Relaxed structures: Bi2O2ClBr

In Bi2O2ClBr, one Bi atom in 8 (site 2 of 2) was replaced by Cd, Hf or Pb. All runs used one cell of 24 atoms, in which the atoms and the lattice relaxed.

Bi2O2ClBr (P4mm), relaxed in r2SCAN+D3(BJ) (VASP):
{"group": "P4mm", "cell": {"a": 3.906, "c": 7.761}, "sites": [["Bi", "1a", 0, 0, 0.1562], ["Bi", "1b", 0.5, 0.5, 0.833], ["Br", "1b", 0.5, 0.5, 0.3567], ["Cl", "1a", 0, 0, 0.6633], ["O", "2c", 0, 0.5, 0.9954]]}

Bi2O2ClBr (P4mm), relaxed in rev-vdW-DF2 (VASP):
{"group": "P4mm", "cell": {"a": 3.928, "c": 7.759}, "sites": [["Bi", "1a", 0, 0, 0.1578], ["Bi", "1b", 0.5, 0.5, 0.8316], ["Br", "1b", 0.5, 0.5, 0.3586], ["Cl", "1a", 0, 0, 0.6613], ["O", "2c", 0, 0.5, 0.9954]]}

Bi2O2ClBr (P4mm), relaxed in LDA (SIESTA):
{"group": "P4mm", "cell": {"a": 3.909, "c": 7.315}, "sites": [["Bi", "1a", 0, 0, 0.8222], ["Bi", "1b", 0.5, 0.5, 0.1677], ["Br", "1a", 0, 0, 0.3669], ["Cl", "1b", 0.5, 0.5, 0.6514], ["O", "2c", 0, 0.5, 0.9959]]}

Cd substituting for Bi (site 2 of 2) in Bi2O2ClBr (P4mm), 1 in 8, relaxed in r2SCAN+D3(BJ) (VASP):
{"group": "I4mm", "cell": {"a": 7.752, "c": 15.598}, "sites": [["Bi", "2a", 0, 0, 0.921], ["Bi", "4b", 0, 0.5, 0.4235], ["Bi", "8c", 0.2474, 0.2474, 0.5817], ["Br", "8c", 0.2391, 0.2391, 0.3231], ["Cd", "2a", 0, 0, 0.4206], ["Cl", "2a", 0, 0, 0.1655], ["Cl", "2a", 0, 0, 0.6702], ["Cl", "4b", 0, 0.5, 0.1722], ["O", "8d", 0, 0.2472, 0.9996], ["O", "8d", 0, 0.2577, 0.5034]]}

Cd substituting for Bi (site 2 of 2) in Bi2O2ClBr (P4mm), 1 in 8, relaxed in rev-vdW-DF2 (VASP):
{"group": "I4mm", "cell": {"a": 7.801, "c": 15.617}, "sites": [["Bi", "2a", 0, 0, 0.9203], ["Bi", "4b", 0, 0.5, 0.4227], ["Bi", "8c", 0.2478, 0.2478, 0.5824], ["Br", "8c", 0.2395, 0.2395, 0.3219], ["Cd", "2a", 0, 0, 0.4216], ["Cl", "2a", 0, 0, 0.1663], ["Cl", "2a", 0, 0, 0.671], ["Cl", "4b", 0, 0.5, 0.173], ["O", "8d", 0, 0.2472, 0.9997], ["O", "8d", 0, 0.2572, 0.5034]]}

Cd substituting for Bi (site 2 of 2) in Bi2O2ClBr (P4mm), 1 in 8, relaxed in LDA (SIESTA):
{"group": "I4mm", "cell": {"a": 7.737, "c": 14.757}, "sites": [["Bi", "2a", 0, 0, 0.9133], ["Bi", "4b", 0, 0.5, 0.4172], ["Bi", "8c", 0.2485, 0.2485, 0.5869], ["Br", "8c", 0.2393, 0.2393, 0.3181], ["Cd", "2a", 0, 0, 0.4233], ["Cl", "2a", 0, 0, 0.1711], ["Cl", "2a", 0, 0, 0.6761], ["Cl", "4b", 0, 0.5, 0.1771], ["O", "8d", 0, 0.2475, 0.9995], ["O", "8d", 0, 0.2548, 0.5025]]}

Hf substituting for Bi (site 2 of 2) in Bi2O2ClBr (P4mm), 1 in 8, spin-polarized, relaxed in r2SCAN+D3(BJ) (VASP):
{"group": "I4mm", "cell": {"a": 7.809, "c": 15.441}, "sites": [["Bi", "2a", 0, 0, 0.9226], ["Bi", "4b", 0, 0.5, 0.4186], ["Bi", "8c", 0.2498, 0.2498, 0.082], ["Br", "8c", 0.2272, 0.2272, 0.3263], ["Cl", "2a", 0, 0, 0.1635], ["Cl", "2a", 0, 0, 0.6749], ["Cl", "4b", 0, 0.5, 0.1664], ["Hf", "2a", 0, 0, 0.4368], ["O", "8d", 0, 0.2351, 0.4997], ["O", "8d", 0, 0.2512, 0.0001]]}

Hf substituting for Bi (site 2 of 2) in Bi2O2ClBr (P4mm), 1 in 8, spin-polarized, relaxed in rev-vdW-DF2 (VASP):
{"group": "I4mm", "cell": {"a": 7.846, "c": 15.462}, "sites": [["Bi", "2a", 0, 0, 0.9216], ["Bi", "4b", 0, 0.5, 0.4184], ["Bi", "8c", 0.2497, 0.2497, 0.0829], ["Br", "8c", 0.227, 0.227, 0.3253], ["Cl", "2a", 0, 0, 0.164], ["Cl", "2a", 0, 0, 0.6758], ["Cl", "4b", 0, 0.5, 0.1671], ["Hf", "2a", 0, 0, 0.4362], ["O", "8d", 0, 0.2353, 0.4995], ["O", "8d", 0, 0.251, 0.0002]]}

Hf substituting for Bi (site 2 of 2) in Bi2O2ClBr (P4mm), 1 in 8, spin-polarized, relaxed in LDA (SIESTA):
{"group": "I4mm", "cell": {"a": 7.785, "c": 14.646}, "sites": [["Bi", "2a", 0, 0, 0.9157], ["Bi", "4b", 0, 0.5, 0.4144], ["Bi", "8c", 0.2494, 0.2494, 0.0874], ["Br", "8c", 0.2276, 0.2276, 0.3213], ["Cl", "2a", 0, 0, 0.168], ["Cl", "2a", 0, 0, 0.6807], ["Cl", "4b", 0, 0.5, 0.1714], ["Hf", "2a", 0, 0, 0.4333], ["O", "8d", 0, 0.2349, 0.4989], ["O", "8d", 0, 0.2507, 0.0001]]}

Pb substituting for Bi (site 2 of 2) in Bi2O2ClBr (P4mm), 1 in 8, spin-polarized, relaxed in r2SCAN+D3(BJ) (VASP):
{"group": "I4mm", "cell": {"a": 7.805, "c": 15.636}, "sites": [["Bi", "2a", 0, 0, 0.9235], ["Bi", "4b", 0, 0.5, 0.4234], ["Bi", "8c", 0.2489, 0.2489, 0.5828], ["Br", "8c", 0.2478, 0.2478, 0.3217], ["Cl", "2a", 0, 0, 0.1667], ["Cl", "2a", 0, 0, 0.6694], ["Cl", "4b", 0, 0.5, 0.1686], ["O", "8d", 0, 0.2488, 0.0016], ["O", "8d", 0, 0.2535, 0.5035], ["Pb", "2a", 0, 0, 0.4181]]}

Pb substituting for Bi (site 2 of 2) in Bi2O2ClBr (P4mm), 1 in 8, spin-polarized, relaxed in rev-vdW-DF2 (VASP):
{"group": "I4mm", "cell": {"a": 7.851, "c": 15.64}, "sites": [["Bi", "2a", 0, 0, 0.9227], ["Bi", "4b", 0, 0.5, 0.4229], ["Bi", "8c", 0.249, 0.249, 0.5835], ["Br", "8c", 0.2494, 0.2494, 0.3206], ["Cl", "2a", 0, 0, 0.1678], ["Cl", "2a", 0, 0, 0.6701], ["Cl", "4b", 0, 0.5, 0.1696], ["O", "8d", 0, 0.2488, 0.0017], ["O", "8d", 0, 0.2539, 0.5036], ["Pb", "2a", 0, 0, 0.4169]]}

Pb substituting for Bi (site 2 of 2) in Bi2O2ClBr (P4mm), 1 in 8, spin-polarized, relaxed in LDA (SIESTA):
{"group": "I4mm", "cell": {"a": 7.803, "c": 14.741}, "sites": [["Bi", "2a", 0, 0, 0.917], ["Bi", "4b", 0, 0.5, 0.417], ["Bi", "8c", 0.2497, 0.2497, 0.5883], ["Br", "8c", 0.2492, 0.2492, 0.3165], ["Cl", "2a", 0, 0, 0.1718], ["Cl", "2a", 0, 0, 0.6747], ["Cl", "4b", 0, 0.5, 0.1745], ["O", "8d", 0, 0.2492, 0.0014], ["O", "8d", 0, 0.253, 0.5032], ["Pb", "2a", 0, 0, 0.4157]]}
